Relaxed structures: SnGeSi6

Shear strain was applied to SnGeSi6 between [100] and [001]. The strain is the decrease of the right angle between them, in hundredths of a radian. Indices refer to the conventional cell of the ordered crystal (Pm). Only the atoms relaxed in the strained cells.

SnGeSi6 (Pm), relaxed in vdW-DF2 (VASP):
{"group": "Pm", "cell": {"a": 6.684, "b": 4.041, "c": 7.03, "beta": 90.04}, "sites": [["Ge", "1a", 0.7885, 0, 0.8349], ["Si", "1a", 0.3204, 0, 0.1878], ["Si", "1a", 0.6858, 0, 0.1788], ["Si", "1b", 0.1878, 0.5, 0.3328], ["Si", "1b", 0.3245, 0.5, 0.643], ["Si", "1b", 0.6824, 0.5, 0.6549], ["Si", "1b", 0.8189, 0.5, 0.3335], ["Sn", "1a", 0.1918, 0, 0.8343]]}

SnGeSi6 (Pm), relaxed in r2SCAN+SOC (our DFT code):
{"group": "Pm", "cell": {"a": 6.523, "b": 3.943, "c": 6.85, "beta": 90.02}, "sites": [["Ge", "1a", 0.7891, 0, 0.8351], ["Si", "1a", 0.3205, 0, 0.1866], ["Si", "1a", 0.6866, 0, 0.1764], ["Si", "1b", 0.1872, 0.5, 0.3318], ["Si", "1b", 0.3242, 0.5, 0.6445], ["Si", "1b", 0.6844, 0.5, 0.6576], ["Si", "1b", 0.8185, 0.5, 0.3332], ["Sn", "1a", 0.1895, 0, 0.8347]]}

SnGeSi6 (Pm), +0.75% shear strain between [100] and [001], relaxed in r2SCAN (our DFT code):
{"group": "Pm", "cell": {"a": 6.524, "b": 3.944, "c": 6.851, "beta": 90.41}, "sites": [["Ge", "1a", 0.789, 0, 0.1653], ["Si", "1a", 0.3206, 0, 0.8135], ["Si", "1a", 0.6868, 0, 0.8235], ["Si", "1b", 0.1873, 0.5, 0.6677], ["Si", "1b", 0.3242, 0.5, 0.3557], ["Si", "1b", 0.6842, 0.5, 0.3423], ["Si", "1b", 0.8186, 0.5, 0.6672], ["Sn", "1a", 0.1894, 0, 0.1648]]}

SnGeSi6 (Pm), +0.75% shear strain between [100] and [001], relaxed in PBEsol (our DFT code):
{"group": "Pm", "cell": {"a": 6.501, "b": 3.932, "c": 6.841, "beta": 90.41}, "sites": [["Ge", "1a", 0.7881, 0, 0.1648], ["Si", "1a", 0.3207, 0, 0.813], ["Si", "1a", 0.687, 0, 0.8228], ["Si", "1b", 0.1866, 0.5, 0.6682], ["Si", "1b", 0.3243, 0.5, 0.3567], ["Si", "1b", 0.6848, 0.5, 0.343], ["Si", "1b", 0.8186, 0.5, 0.6672], ["Sn", "1a", 0.1897, 0, 0.1642]]}

SnGeSi6 (Pm), +0.75% shear strain between [100] and [001], relaxed in r2SCAN+SOC (our DFT code):
{"group": "Pm", "cell": {"a": 6.523, "b": 3.943, "c": 6.85, "beta": 90.41}, "sites": [["Ge", "1a", 0.7891, 0, 0.1654], ["Si", "1a", 0.3206, 0, 0.8135], ["Si", "1a", 0.6867, 0, 0.8235], ["Si", "1b", 0.1873, 0.5, 0.6677], ["Si", "1b", 0.3241, 0.5, 0.3556], ["Si", "1b", 0.6842, 0.5, 0.3423], ["Si", "1b", 0.8186, 0.5, 0.6672], ["Sn", "1a", 0.1895, 0, 0.1648]]}

SnGeSi6 (Pm), +1.5% shear strain between [100] and [001], relaxed in r2SCAN (our DFT code):
{"group": "Pm", "cell": {"a": 6.524, "b": 3.944, "c": 6.851, "beta": 90.84}, "sites": [["Ge", "1a", 0.7889, 0, 0.1658], ["Si", "1a", 0.3207, 0, 0.8136], ["Si", "1a", 0.6869, 0, 0.8235], ["Si", "1b", 0.1874, 0.5, 0.6673], ["Si", "1b", 0.3241, 0.5, 0.3558], ["Si", "1b", 0.6841, 0.5, 0.3422], ["Si", "1b", 0.8187, 0.5, 0.6676], ["Sn", "1a", 0.1894, 0, 0.1642]]}

SnGeSi6 (Pm), +1.5% shear strain between [100] and [001], relaxed in PBEsol (our DFT code):
{"group": "Pm", "cell": {"a": 6.501, "b": 3.932, "c": 6.841, "beta": 90.84}, "sites": [["Ge", "1a", 0.7881, 0, 0.1652], ["Si", "1a", 0.3208, 0, 0.8131], ["Si", "1a", 0.6872, 0, 0.8228], ["Si", "1b", 0.1867, 0.5, 0.6678], ["Si", "1b", 0.3243, 0.5, 0.3569], ["Si", "1b", 0.6847, 0.5, 0.343], ["Si", "1b", 0.8187, 0.5, 0.6677], ["Sn", "1a", 0.1896, 0, 0.1636]]}

SnGeSi6 (Pm), +1.5% shear strain between [100] and [001], relaxed in r2SCAN+SOC (our DFT code):
{"group": "Pm", "cell": {"a": 6.524, "b": 3.943, "c": 6.85, "beta": 90.84}, "sites": [["Ge", "1a", 0.789, 0, 0.1658], ["Si", "1a", 0.3207, 0, 0.8136], ["Si", "1a", 0.6869, 0, 0.8235], ["Si", "1b", 0.1873, 0.5, 0.6673], ["Si", "1b", 0.3241, 0.5, 0.3558], ["Si", "1b", 0.6841, 0.5, 0.3422], ["Si", "1b", 0.8186, 0.5, 0.6676], ["Sn", "1a", 0.1894, 0, 0.1642]]}

SnGeSi6 (Pm), +2.25% shear strain between [100] and [001], relaxed in r2SCAN (our DFT code):
{"group": "Pm", "cell": {"a": 6.524, "b": 3.944, "c": 6.852, "beta": 91.27}, "sites": [["Ge", "1a", 0.7888, 0, 0.1662], ["Si", "1a", 0.3208, 0, 0.8137], ["Si", "1a", 0.687, 0, 0.8234], ["Si", "1b", 0.1874, 0.5, 0.6669], ["Si", "1b", 0.324, 0.5, 0.356], ["Si", "1b", 0.6839, 0.5, 0.3421], ["Si", "1b", 0.8187, 0.5, 0.668], ["Sn", "1a", 0.1893, 0, 0.1637]]}

SnGeSi6 (Pm), +2.25% shear strain between [100] and [001], relaxed in PBEsol (our DFT code):
{"group": "Pm", "cell": {"a": 6.501, "b": 3.932, "c": 6.842, "beta": 91.26}, "sites": [["Ge", "1a", 0.788, 0, 0.1657], ["Si", "1a", 0.3209, 0, 0.8132], ["Si", "1a", 0.6873, 0, 0.8227], ["Si", "1b", 0.1868, 0.5, 0.6673], ["Si", "1b", 0.3242, 0.5, 0.357], ["Si", "1b", 0.6845, 0.5, 0.3429], ["Si", "1b", 0.8188, 0.5, 0.6681], ["Sn", "1a", 0.1895, 0, 0.163]]}

SnGeSi6 (Pm), +2.25% shear strain between [100] and [001], relaxed in vdW-DF2 (VASP):
{"group": "Pm", "cell": {"a": 6.685, "b": 4.041, "c": 7.031, "beta": 91.25}, "sites": [["Ge", "1a", 0.7882, 0, 0.1664], ["Si", "1a", 0.3208, 0, 0.8123], ["Si", "1a", 0.6863, 0, 0.8213], ["Si", "1b", 0.1881, 0.5, 0.6661], ["Si", "1b", 0.3241, 0.5, 0.3573], ["Si", "1b", 0.6818, 0.5, 0.345], ["Si", "1b", 0.8193, 0.5, 0.6676], ["Sn", "1a", 0.1915, 0, 0.1641]]}

SnGeSi6 (Pm), +2.25% shear strain between [100] and [001], relaxed in r2SCAN+SOC (our DFT code):
{"group": "Pm", "cell": {"a": 6.524, "b": 3.943, "c": 6.85, "beta": 91.27}, "sites": [["Ge", "1a", 0.7889, 0, 0.1662], ["Si", "1a", 0.3208, 0, 0.8137], ["Si", "1a", 0.687, 0, 0.8234], ["Si", "1b", 0.1874, 0.5, 0.6669], ["Si", "1b", 0.324, 0.5, 0.3559], ["Si", "1b", 0.6839, 0.5, 0.3421], ["Si", "1b", 0.8187, 0.5, 0.668], ["Sn", "1a", 0.1893, 0, 0.1637]]}

SnGeSi6 (Pm), +2.25% shear strain between [100] and [001], relaxed in LDA (CP2K):
{"group": "Pm", "cell": {"a": 6.445, "b": 3.897, "c": 6.766, "beta": 91.27}, "sites": [["Ge", "1a", 0.79, 0, 0.1662], ["Si", "1a", 0.3203, 0, 0.8147], ["Si", "1a", 0.6871, 0, 0.8236], ["Si", "1b", 0.1871, 0.5, 0.6669], ["Si", "1b", 0.3234, 0.5, 0.3548], ["Si", "1b", 0.6844, 0.5, 0.3418], ["Si", "1b", 0.8186, 0.5, 0.6681], ["Sn", "1a", 0.1891, 0, 0.1639]]}
